Relaxed structures: Pb2SSe

The amount of P in Pb2SSe was varied, by putting it in place of one S atom in cells of 28 and 16 atoms. In each cell the atoms and the lattice relaxed.

P substituting for S in Pb2SSe (R-3m), 14.3% P, relaxed in PBEsol (Quantum ESPRESSO):
{"group": "R-3", "cell": {"a": 11.212, "c": 20.652}, "sites": [["P", "3a", 0, 0, 0], ["Pb", "6c", 0, 0, 0.2534], ["Pb", "18f", 0.0447, 0.8136, 0.9208], ["Pb", "18f", 0.0478, 0.809, 0.4133], ["S", "18f", 0.0474, 0.8096, 0.6662], ["Se", "3b", 0, 0, 0.5], ["Se", "18f", 0.0481, 0.8105, 0.1666]]}

P substituting for S in Pb2SSe (R-3m), 25% P, relaxed in PBEsol (Quantum ESPRESSO):
{"group": "R-3m", "cell": {"a": 8.428, "c": 20.728}, "sites": [["P", "3b", 0, 0, 0.5], ["Pb", "6c", 0, 0, 0.2466], ["Pb", "18h", 0.0044, 0.5022, 0.2457], ["S", "9d", 0, 0.5, 0.5], ["Se", "3a", 0, 0, 0], ["Se", "9e", 0, 0.5, 0]]}
